Crystal record: Lu3Cr13B2 (P6/mmm)

The starting structure is that of Er3Ni13B2 (Cmmm), with Ni replaced by Cr, and Er replaced by Lu.

VASP relaxed the atoms and the lattice in PBE, with PBE PAW potentials (B, Cr_pv, Lu_3), a 520 eV cutoff, Gaussian smearing of 0.1 eV and 6×6×3 k-points along the computed cell's own vectors. The spins are collinear and spin–orbit coupling is left out, so no moment has an orbital part. An atom's moment is the part within a sphere round it, so the atoms' moments needn't add up to the cell's.

Computing times, on virtual CPUs of a shared server
Method | k-points | Work | Runs | Total CPU time
PBE (VASP) | 6×6×3 | 1 cell of 18 atoms, relaxed | 5 | 4.5 h
A total includes any relaxation, mostly from another method's geometry, and further runs for band edges, spin states, other properties or references, whose cells and meshes can differ.

The PBE formation energy is against the pure elements, each relaxed by the same method, and has no fitted corrections. In a test on known compounds, such values lay typically 0.05 eV per atom from measured enthalpies, and over 0.18 in one case of ten.

Property | Method and value
Net spin moment of the 18-atom cell | PBE gives 0.00 μB
Formation energy | PBE gives 0.106 eV/atom
Volume | PBE gives 13.58 Å³ per atom

In PBE the state given has no atom with a moment of 0.1 μB or more, and no gap or one of under 0.1 eV. Its spins started with sizes of 3 μB on Cr. The crystal was first relaxed from a start with parallel spins, and two other patterns of signs were then tried at that geometry. Both ended with much the same moments as the first. An order that wasn't tried may lie lower. The relaxation kept the symmetry of the atoms and their starting spins. Any distortions of under 0.02 Å were then averaged out. The crystal started in the space group Cmmm and ended in P6/mmm.

As the formation energy is positive, the crystal is unstable against its elements in this method.

The crystal is hexagonal, P6/mmm (No. 191), with a = 5.083 Å, c = 10.921 Å. These and the sites are of the conventional cell, and the computed one has 18 atoms.

Element | Site | Position | Spin moment in PBE (μB)
B | 2c | 1/3, 2/3, 0 | 0.00
Cr | 3g | 0, 1/2, 1/2 | 0.00
Cr | 4h | 1/3, 2/3, 0.3236 | 0.00
Cr | 6i | 0, 1/2, 0.1440 | 0.00
Lu | 1a | 0, 0, 0 | 0.00
Lu | 2e | 0, 0, 0.3237 | 0.00